Relaxed structures: Na2ScAgCl6

One point defect at a time was put into Na2ScAgCl6: Na vacancy (site 2 of 2); Cl vacancy (site 2 of 2); Cl interstitial. The perfect cell has 30 atoms. Its lattice was held, and the atoms relaxed.

Na2ScAgCl6 (R3), relaxed in r2SCAN:
{"group": "R3", "cell": {"a": 6.81, "c": 18.084}, "sites": [["Ag", "3a", 0, 0, 0.7991], ["Cl", "9b", 0.0156, 0.716, 0.3948], ["Cl", "9b", 0.0471, 0.3434, 0.901], ["Na", "3a", 0, 0, 0.5098], ["Na", "3a", 0, 0, 0.9996], ["Sc", "3a", 0, 0, 0.3092]]}

A neutral Na vacancy (site 2 of 2) in Na2ScAgCl6 (R3), 30-atom cell, spin-polarized, relaxed in r2SCAN:
29
Lattice="-3.4049 5.8975 0 -3.4049 -5.8975 0 0 0 18.0843" pbc="T T T"
Na 0 0 0.024
Cl -2.293 -3.618 1.117
Cl -5.392 -2.103 1.117
Cl -2.53 -0.176 1.117
Ag -3.405 1.966 2.504
Na -3.405 -1.966 3.292
Cl -4.756 0.27 4.256
Cl -1.261 1.644 4.256
Cl -4.198 3.984 4.256
Sc 0 0 5.718
Na -3.405 1.966 6.126
Cl -2.56 -4.022 7.112
Cl -5.608 -1.669 7.112
Cl -2.046 -0.206 7.112
Ag -3.405 -1.966 8.577
Cl -4.236 0.037 10.202
Cl -1.319 2.21 10.202
Cl -4.66 3.65 10.202
Sc -3.405 1.966 11.479
Na -3.405 -1.966 12.029
Cl -2.313 0.318 13.129
Cl -5.378 1.844 13.129
Cl -2.523 3.735 13.129
Ag 0 0 14.353
Na -3.405 1.966 15.191
Cl -4.228 -3.884 16.284
Cl -1.332 -1.719 16.284
Cl -4.655 -0.294 16.284
Sc -3.405 -1.966 17.646

A neutral Na vacancy (site 2 of 2) in Na2ScAgCl6 (R3), 30-atom cell, spin-polarized, relaxed in PBEsol:
29
Lattice="-3.3903 5.8723 0 -3.3903 -5.8723 0 0 0 17.7931" pbc="T T T"
Na 0 0 0.085
Cl -2.241 -3.569 1.095
Cl -5.36 -2.147 1.095
Cl -2.57 -0.156 1.095
Ag -3.39 1.957 2.466
Na -3.39 -1.957 3.293
Cl -4.75 0.31 4.156
Cl -1.284 1.603 4.156
Cl -4.137 3.959 4.156
Sc 0 0 5.612
Na -3.39 1.957 6.08
Cl -2.594 -3.987 6.98
Cl -5.546 -1.632 6.98
Cl -2.031 -0.253 6.98
Ag -3.39 -1.957 8.447
Cl -4.185 0.03 10.023
Cl -1.324 2.233 10.023
Cl -4.662 3.609 10.023
Sc -3.39 1.957 11.288
Na -3.39 -1.957 11.886
Cl -2.268 0.349 12.924
Cl -5.345 1.79 12.924
Cl -2.559 3.734 12.924
Ag 0 0 14.13
Na -3.39 1.957 14.994
Cl -4.161 -3.881 15.999
Cl -1.339 -1.663 15.999
Cl -4.671 -0.328 15.999
Sc -3.39 -1.957 17.35

A neutral Cl interstitial in Na2ScAgCl6 (R3), 30-atom cell, spin-polarized, relaxed in r2SCAN:
31
Lattice="-3.4049 5.8975 0 -3.4049 -5.8975 0 0 0 18.0843" pbc="T T T"
Na -6.736 0.048 0.123
Cl -5.402 -2.016 1.105
Cl -2.523 -3.521 1.364
Cl -2.192 -0.404 1.541
Ag -3.517 1.7 1.651
Na -3.439 -2.009 3.54
Cl -4.8 0.235 4.168
Cl -1.292 1.614 4.249
Cl -4.201 3.907 4.248
Sc -0.035 -0.055 5.551
Na -3.437 1.903 5.978
Cl -2.511 -4.207 7.12
Cl -5.765 -1.732 7.124
Cl -2.033 -0.157 7.105
Ag -3.463 -2.041 8.339
Na -0.069 -0.064 9.162
Cl -1.361 -2.309 10.142
Cl -4.334 0.021 10.232
Cl -1.394 2.118 10.211
Sc -3.496 1.952 11.509
Na -3.456 -1.952 12.008
Cl -2.66 3.875 12.851
Cl -2.384 0.373 13.162
Cl -5.406 1.953 13.184
Ag -3.471 -5.775 14.395
Na -3.157 2.286 15.146
Cl -4.749 -1.128 15.597
Cl -1.315 -1.658 16.43
Cl -4.023 -4.001 16.457
Cl -3.96 0.757 17.421
Sc -3.422 -1.82 17.659

A neutral Cl interstitial in Na2ScAgCl6 (R3), 30-atom cell, spin-polarized, relaxed in PBEsol:
31
Lattice="-3.3903 5.8723 0 -3.3903 -5.8723 0 0 0 17.7931" pbc="T T T"
Na -6.715 0.076 0.271
Cl -5.354 -2.044 1.073
Cl -2.455 -3.428 1.334
Cl -2.269 -0.374 1.511
Ag -3.481 1.753 1.48
Na -3.414 -1.992 3.584
Cl -4.798 0.264 4.09
Cl -4.133 3.89 4.148
Cl -1.294 1.58 4.163
Sc -3.421 5.815 5.455
Na -3.425 1.888 5.915
Cl -2.54 -4.187 7.022
Cl -5.708 -1.71 7.021
Cl -2.027 -0.215 6.986
Ag -3.459 -2.043 8.214
Na -0.091 -0.085 9.078
Cl -1.434 -2.35 9.96
Cl -1.421 2.148 10.023
Cl -4.285 -0.007 10.061
Sc -3.496 1.934 11.313
Na -3.465 -1.939 11.929
Cl -2.764 3.926 12.574
Cl -2.297 0.44 12.954
Cl -5.377 1.872 12.992
Ag -3.418 -5.767 14.256
Na -3.11 2.305 14.897
Cl -4.671 -1.231 15.22
Cl -3.97 -4.011 16.219
Cl -1.267 -1.608 16.161
Cl -4.007 0.708 17.051
Sc -3.399 -1.791 17.329
